VMo2N3 (P-3m1)

This crystal was modelled from TiMo2N3 (P-6m2; itself made from MoN by substitution) by replacing Ti by V, then rearranging the V and Mo atoms into a pattern of space group P-3m1.

How was it computed?
PBEsol: plane-wave DFT (Quantum ESPRESSO), gave the structure
SevenNet-0: machine-learned potential, relaxed for itself

Computing times, on virtual CPUs of a shared server
Method | k-points | One run
PBEsol (Quantum ESPRESSO) | 14×14×2 | 1.8 min on 6 CPUs
r2SCAN (VASP) | 14×14×2 | not given
SevenNet-0 | n/a | under 1 s on 1 CPU
One run is the wall time to compute the 12-atom cell from scratch, at fixed geometry with those k-points, plus any analysis of its bands, orbitals and charges, which differs between methods.

The density of states is a broadened average over interpolated bands, and can be 20% or more from the value at the Fermi level itself. The k-mesh alone can make changes of about 3% in the density of states, so its trend here is hardly resolved.

Where are the atoms?
The crystal is trigonal (P-3m1). Its primitive cell in POSCAR format:
VMo2N3
1.0
0 -2.4206 1.3975
0 2.4206 1.3975
-16.5266 0 0
N V Mo
6 2 4
Direct
0.6667 0.3333 0.9965
0.3333 0.6667 0.1702
0.6667 0.3333 0.3244
0.3333 0.6667 0.497
0.6667 0.3333 0.6697
0.3333 0.6667 0.8423
0 0 0.9191
0 0 0.2476
0 0 0.0833
0 0 0.4115
0 0 0.5833
0 0 0.7551

What is known of its stability?
At 0 K, SevenNet-0 finds it unstable, with imaginary vibration in a supercell of 48 atoms (down to 86i cm⁻¹).

What does the calculation predict?
Property | PBEsol | SevenNet-0
Formation energy (eV/atom) | −0.867 | −0.699
Volume per atom (Å³) | 9.32 | 9.71
Bulk modulus (GPa) | n/a | 368
Density of states within 0.4 eV of E_F (states/eV per atom) | 0.47 | n/a

It has no band gap in PBEsol, and the states at the Fermi level are mainly Mo d and V d.